Relaxed structures: PdAu3

In PdAu3, every Au atom was replaced by Fe, Cu or Cd. Each began in the structure of PdAu3, and the atoms and the lattice relaxed within its symmetry.

PdCd3 (Pm-3m), held on the lattice of PdAu3, relaxed in PBE (VASP):
{"group": "Pm-3m", "cell": {"a": 4.1}, "sites": [["Cd", "3c", 0, 0.5, 0.5], ["Pd", "1a", 0, 0, 0]]}
